Relaxed structures: Pb2TiNbO6

A uniaxial stress strained Pb2TiNbO6 along [110]. Positive strain is tensile. The atoms and the rest of the lattice relaxed, so that the only stress is the imposed one.

Pb2TiNbO6 (P4/mmm), -1.5% uniaxial strain along [110], relaxed in PBEsol (Quantum ESPRESSO):
{"group": "Cmmm", "cell": {"a": 5.551, "b": 5.685, "c": 7.979}, "sites": [["Nb", "2c", 0, 0.5, 0.5], ["O", "4e", 0.25, 0.25, 0], ["O", "4f", 0.25, 0.25, 0.5], ["O", "4l", 0, 0.5, 0.2475], ["Pb", "4k", 0, 0, 0.2315], ["Ti", "2b", 0, 0.5, 0]]}

Pb2TiNbO6 (P4/mmm), -3% uniaxial strain along [110], relaxed in PBEsol (Quantum ESPRESSO):
{"group": "Cmmm", "cell": {"a": 5.466, "b": 5.73, "c": 8.0}, "sites": [["Nb", "2c", 0, 0.5, 0.5], ["O", "4e", 0.25, 0.25, 0], ["O", "4f", 0.25, 0.25, 0.5], ["O", "4l", 0, 0.5, 0.2476], ["Pb", "4k", 0, 0, 0.2312], ["Ti", "2b", 0, 0.5, 0]]}

Pb2TiNbO6 (P4/mmm), -4.5% uniaxial strain along [110], relaxed in PBEsol (Quantum ESPRESSO):
{"group": "Cmmm", "cell": {"a": 5.382, "b": 5.772, "c": 8.023}, "sites": [["Nb", "2c", 0, 0.5, 0.5], ["O", "4e", 0.25, 0.25, 0], ["O", "4f", 0.25, 0.25, 0.5], ["O", "4l", 0, 0.5, 0.2477], ["Pb", "4k", 0, 0, 0.231], ["Ti", "2b", 0, 0.5, 0]]}

Pb2TiNbO6 (P4/mmm), -4.5% uniaxial strain along [110], other dimensions held, relaxed in PBEsol (Quantum ESPRESSO):
{"group": "Cmmm", "cell": {"a": 5.382, "b": 5.635, "c": 7.961}, "sites": [["Nb", "2c", 0, 0.5, 0.5], ["O", "4e", 0.25, 0.25, 0], ["O", "4f", 0.25, 0.25, 0.5], ["O", "4l", 0, 0.5, 0.2473], ["Pb", "4k", 0, 0, 0.2324], ["Ti", "2b", 0, 0.5, 0]]}
